Relaxed structures: MgV2Se4

In MgV2Se4, every Se atom was replaced by S or Te. Each began in the structure of MgV2Se4, and the atoms and the lattice relaxed within its symmetry.

MgV2Se4 (C2/m), relaxed in SOGGA (VASP):
{"group": "C2/m", "cell": {"a": 13.809, "b": 3.345, "c": 5.968, "beta": 112.4}, "sites": [["Mg", "2a", 0, 0, 0], ["Se", "4i", 0.1146, 0, 0.4684], ["Se", "4i", 0.151, 0.5, 0.9887], ["V", "4i", 0.2448, 0.5, 0.6829]]}

MgV2Se4 (C2/m), relaxed in HISS (our DFT code) (doubtful: a missing or small moment may come from starting with too little spin, or none):
{"group": "C2/m", "cell": {"a": 13.902, "b": 3.47, "c": 5.986, "beta": 113.41}, "sites": [["Mg", "2a", 0, 0, 0], ["Se", "4i", 0.1181, 0, 0.4754], ["Se", "4i", 0.1499, 0.5, 0.9961], ["V", "4i", 0.2455, 0.5, 0.6763]]}

MgV2Se4 (C2/m), relaxed in HSE06 (our DFT code) (doubtful: a missing or small moment may come from starting with too little spin, or none):
{"group": "C2/m", "cell": {"a": 13.942, "b": 3.444, "c": 6.016, "beta": 113.64}, "sites": [["Mg", "2a", 0, 0, 0], ["Se", "4i", 0.1169, 0, 0.4735], ["Se", "4i", 0.1504, 0.5, 0.9941], ["V", "4i", 0.2456, 0.5, 0.6775]]}

MgV2S4 (C2/m), relaxed in PBEsol (our DFT code):
{"group": "C2/m", "cell": {"a": 13.076, "b": 3.24, "c": 5.719, "beta": 112.48}, "sites": [["Mg", "2a", 0, 0, 0], ["S", "4i", 0.1182, 0, 0.4681], ["S", "4i", 0.1498, 0.5, 0.9921], ["V", "4i", 0.2438, 0.5, 0.6893]]}

MgV2S4 (C2/m), relaxed in SOGGA (VASP):
{"group": "C2/m", "cell": {"a": 13.038, "b": 3.215, "c": 5.696, "beta": 112.42}, "sites": [["Mg", "2a", 0, 0, 0], ["S", "4i", 0.1175, 0, 0.4679], ["S", "4i", 0.15, 0.5, 0.9912], ["V", "4i", 0.244, 0.5, 0.6893]]}

MgV2S4 (C2/m), relaxed in HISS (our DFT code) (doubtful: a missing or small moment may come from starting with too little spin, or none):
{"group": "C2/m", "cell": {"a": 13.157, "b": 3.321, "c": 5.694, "beta": 112.99}, "sites": [["Mg", "2a", 0, 0, 0], ["S", "4i", 0.1202, 0, 0.4737], ["S", "4i", 0.1497, 0.5, 0.9981], ["V", "4i", 0.244, 0.5, 0.6811]]}

MgV2S4 (C2/m), relaxed in HSE06 (our DFT code) (doubtful: a missing or small moment may come from starting with too little spin, or none):
{"group": "C2/m", "cell": {"a": 13.178, "b": 3.29, "c": 5.725, "beta": 113.18}, "sites": [["Mg", "2a", 0, 0, 0], ["S", "4i", 0.1192, 0, 0.4722], ["S", "4i", 0.15, 0.5, 0.9959], ["V", "4i", 0.2442, 0.5, 0.683]]}

MgV2Te4 (C2/m), spin-polarized, relaxed in PBEsol (our DFT code):
{"group": "C2/m", "cell": {"a": 14.561, "b": 3.944, "c": 6.638, "beta": 115.38}, "sites": [["Mg", "2a", 0, 0, 0], ["Te", "4i", 0.1191, 0, 0.4728], ["Te", "4i", 0.1469, 0.5, 0.9859], ["V", "4i", 0.2479, 0.5, 0.7039]]}

MgV2Te4 (C2/m), spin-polarized, relaxed in SOGGA (VASP):
{"group": "C2/m", "cell": {"a": 14.483, "b": 3.921, "c": 6.597, "beta": 115.39}, "sites": [["Mg", "2a", 0, 0, 0], ["Te", "4i", 0.1181, 0, 0.4736], ["Te", "4i", 0.1471, 0.5, 0.9852], ["V", "4i", 0.2482, 0.5, 0.7033]]}

MgV2Te4 (C2/m), spin-polarized, relaxed in HISS (our DFT code):
{"group": "C2/m", "cell": {"a": 15.053, "b": 4.035, "c": 6.878, "beta": 116.67}, "sites": [["Mg", "2a", 0, 0, 0], ["Te", "4i", 0.1277, 0, 0.4626], ["Te", "4i", 0.1388, 0.5, 0.9757], ["V", "4i", 0.2448, 0.5, 0.7262]]}

MgV2Te4 (C2/m), spin-polarized, relaxed in HSE06 (our DFT code):
{"group": "C2/m", "cell": {"a": 14.84, "b": 3.991, "c": 6.667, "beta": 114.63}, "sites": [["Mg", "2a", 0, 0, 0], ["Te", "4i", 0.1208, 0, 0.472], ["Te", "4i", 0.1449, 0.5, 0.9877], ["V", "4i", 0.246, 0.5, 0.7026]]}

MgV2S4 (C2/m), held on the lattice of MgV2Se4, spin-polarized, relaxed in r2SCAN (our DFT code):
{"group": "C2/m", "cell": {"a": 13.908, "b": 3.468, "c": 6.095, "beta": 114.0}, "sites": [["Mg", "2a", 0, 0, 0], ["S", "4i", 0.1319, 0, 0.4653], ["S", "4i", 0.1451, 0.5, 0.9907], ["V", "4i", 0.2446, 0.5, 0.708]]}

MgV2S4 (C2/m), held on the lattice of MgV2Se4, spin-polarized, relaxed in PBEsol (our DFT code):
{"group": "C2/m", "cell": {"a": 13.829, "b": 3.377, "c": 5.995, "beta": 112.61}, "sites": [["Mg", "2a", 0, 0, 0], ["S", "4i", 0.1283, 0, 0.4725], ["S", "4i", 0.1525, 0.5, 0.0029], ["V", "4i", 0.245, 0.5, 0.6889]]}

MgV2S4 (C2/m), held on the lattice of MgV2Se4, spin-polarized, relaxed in SOGGA (VASP):
{"group": "C2/m", "cell": {"a": 13.808, "b": 3.345, "c": 5.968, "beta": 112.42}, "sites": [["Mg", "2a", 0, 0, 0], ["S", "4i", 0.1276, 0, 0.471], ["S", "4i", 0.1531, 0.5, 0.0023], ["V", "4i", 0.2448, 0.5, 0.689]]}

MgV2S4 (C2/m), held on the lattice of MgV2Se4, spin-polarized, relaxed in HISS (our DFT code):
{"group": "C2/m", "cell": {"a": 13.899, "b": 3.471, "c": 5.987, "beta": 113.43}, "sites": [["Mg", "2a", 0, 0, 0], ["S", "4i", 0.1366, 0, 0.466], ["S", "4i", 0.1407, 0.5, 0.9854], ["V", "4i", 0.2423, 0.5, 0.7283]]}

MgV2S4 (C2/m), held on the lattice of MgV2Se4, spin-polarized, relaxed in HSE06 (our DFT code):
{"group": "C2/m", "cell": {"a": 13.943, "b": 3.444, "c": 6.017, "beta": 113.65}, "sites": [["Mg", "2a", 0, 0, 0], ["S", "4i", 0.1357, 0, 0.4651], ["S", "4i", 0.1411, 0.5, 0.9843], ["V", "4i", 0.2429, 0.5, 0.7258]]}
